Trigonal MgCrBr6 from first principles

This crystal was modelled from MgCrF6 (R-3) by replacing F by Br.

Method
We optimised the atoms and lattice with plane-wave PBEsol in VASP, keeping the symmetry.

Computing times, on virtual CPUs of a shared Intel Xeon server
Method | k-points | One run
PBEsol (VASP) | 7×7×7 | not given
r2SCAN (GPAW) | 7×7×7 | 6.8 min on 8 CPUs
OFR2 (VASP) | 7×7×7 | not given
PBEsol+DMFT (w2dynamics) | 8×8×8 | not given
One run is the wall time to compute the 8-atom cell from scratch, at fixed geometry with those k-points, plus any analysis of its bands, orbitals and charges, which differs between methods. DMFT's k-points and times are for primitive cells, which can have fewer atoms, and one run covers its bands and all the iterations of its loop.

PBEsol often misses the gap of magnetic compounds like this one. The formation energy's elemental references include the Br2 molecule. The density of states is a broadened average over interpolated bands, and can be 20% or more from the value at the Fermi level itself. The spins were started parallel, and another order may lie lower.

Structure
{"space_group": "R-3 (No. 148, hexagonal axes)", "abc_angstrom": [6.362, 6.362, 16.987], "angles": [90, 90, 120], "sites": [["Br", "18f", 0.0214, 0.3408, 0.2476], ["Mg", "3a", 0, 0, 0], ["Cr", "3b", 0, 0, 0.5]]}

Properties
Formation energy (eV/atom): PBEsol gives −0.990
Spin moment per atom (μB): PBEsol gives 0.25
Volume per atom (Å³): PBEsol gives 24.81
Density of states at E_F (states/eV per atom): PBEsol gives 0.51

It has no band gap in PBEsol, and the states at the Fermi level are mainly Br p and Cr d. The hybrid HSE06 in the program VASP has no result, as it failed a test of convergence. Dynamical mean-field theory (PBEsol+DMFT in w2dynamics; U = 5.7 eV and J = 0.7 eV on Cr d; a static U of 3 eV on Br p) describes the paramagnet at 600 K. Such results depend on U and J, and some true Mott insulators stay metals. The paramagnet is a metal whose carriers scatter strongly off the large moments of Cr, so no mass enhancement is given. It has unscreened d moments of up to 2.8 μB.